Relaxed structures: SnPtS4

In a sheet of SnPtS4, every Pt atom was replaced by Zr, Mo, Hf or W. Each began in the structure of SnPtS4, and the atoms and the in-plane lattice relaxed within its symmetry.

A sheet of SnZrS4, relaxed in PBEsol (VASP):
6
Lattice="6.379 0 0 0 3.628 0 0 0 15.8848" pbc="T T F"
S 2.171 0 6.476
S 5.347 1.814 6.479
Sn 0 0 7.942
Zr 3.19 1.814 7.942
S 4.208 0 9.408
S 1.032 1.814 9.405

A sheet of SnMoS4, unstable to distortion according to a learned potential, relaxed in PBEsol (VASP):
6
Lattice="6.4291 0 0 0 3.4086 0 0 0 15.845" pbc="T T F"
S 2.194 0 6.518
S 5.108 1.704 6.492
Sn 0 0 7.923
Mo 3.215 1.704 7.923
S 4.235 0 9.327
S 1.321 1.704 9.353

A sheet of SnWS4, unstable to distortion according to a learned potential, relaxed in PBEsol (VASP):
6
Lattice="6.4929 0 0 0 3.4216 0 0 0 15.8507" pbc="T T F"
S 2.227 0 6.53
S 5.131 1.711 6.501
Sn 0 0 7.925
W 3.246 1.711 7.925
S 4.266 0 9.321
S 1.361 1.711 9.349

A sheet of SnHfS4, held on the lattice of SnPtS4, relaxed in PBEsol (VASP):
6
Lattice="6.2064 0 0 0 3.5925 0 0 0 15.789" pbc="T T F"
S 2.13 0 6.414
S 5.186 1.796 6.412
Sn 0 0 7.895
Hf 3.103 1.796 7.895
S 4.077 0 9.375
S 1.02 1.796 9.377
